Relaxed structures: FeCu2Al4

In FeCu2Al4, a fraction x of the Al atoms was replaced by In. Every composition used one cell of 14 atoms with 8 of these sites, and the atoms and the lattice relaxed.

FeCu2Al4 (Fmmm), relaxed in r2SCAN (VASP):
{"group": "Fmmm", "cell": {"a": 5.7, "b": 5.752, "c": 11.691}, "sites": [["Al", "16j", 0.25, 0.25, 0.1128], ["Cu", "8i", 0, 0, 0.2397], ["Fe", "4a", 0, 0, 0]]}

FeCu2Al4 (Fmmm), relaxed in PBEsol (VASP):
{"group": "Fmmm", "cell": {"a": 5.695, "b": 5.748, "c": 11.706}, "sites": [["Al", "16j", 0.25, 0.25, 0.1128], ["Cu", "8i", 0, 0, 0.2396], ["Fe", "4a", 0, 0, 0]]}

FeCu2Al2In2 (F222), spin-polarized, relaxed in r2SCAN (VASP):
{"group": "F222", "cell": {"a": 6.091, "b": 6.148, "c": 12.123}, "sites": [["Al", "8h", 0.25, 0.25, 0.6244], ["Cu", "8g", 0, 0, 0.2441], ["Fe", "4a", 0, 0, 0], ["In", "8h", 0.25, 0.25, 0.1143]]}

FeCu2Al2In2 (F222), spin-polarized, relaxed in PBEsol (VASP):
{"group": "F222", "cell": {"a": 5.973, "b": 6.013, "c": 12.231}, "sites": [["Al", "8h", 0.25, 0.25, 0.1174], ["Cu", "8g", 0, 0, 0.2399], ["Fe", "4a", 0, 0, 0], ["In", "8h", 0.25, 0.25, 0.613]]}

Fe2Cu4AlIn7 (C2), spin-polarized, relaxed in PBEsol (VASP):
{"group": "C2", "cell": {"a": 6.182, "b": 12.544, "c": 6.215, "beta": 90.95}, "sites": [["Al", "2b", 0, 0.6426, 0.5], ["Cu", "4c", 0.2209, 0.5139, 0.7256], ["Cu", "4c", 0.2249, 0.4953, 0.2729], ["Fe", "4c", 0.2439, 0.7446, 0.7485], ["In", "2a", 0, 0.1242, 0], ["In", "2a", 0, 0.3649, 0], ["In", "2a", 0, 0.6336, 0], ["In", "2a", 0, 0.8731, 0], ["In", "2b", 0, 0.1289, 0.5], ["In", "2b", 0, 0.358, 0.5], ["In", "2b", 0, 0.8672, 0.5]]}

FeCu2In4 (Fmmm), spin-polarized, relaxed in r2SCAN (VASP):
{"group": "Fmmm", "cell": {"a": 6.303, "b": 6.368, "c": 12.832}, "sites": [["Cu", "8i", 0, 0, 0.2461], ["Fe", "4a", 0, 0, 0], ["In", "16j", 0.25, 0.25, 0.12]]}

FeCu2In4 (Fmmm), spin-polarized, relaxed in PBEsol (VASP):
{"group": "Fmmm", "cell": {"a": 6.25, "b": 6.305, "c": 12.57}, "sites": [["Cu", "8i", 0, 0, 0.2409], ["Fe", "4a", 0, 0, 0], ["In", "16j", 0.25, 0.25, 0.1178]]}
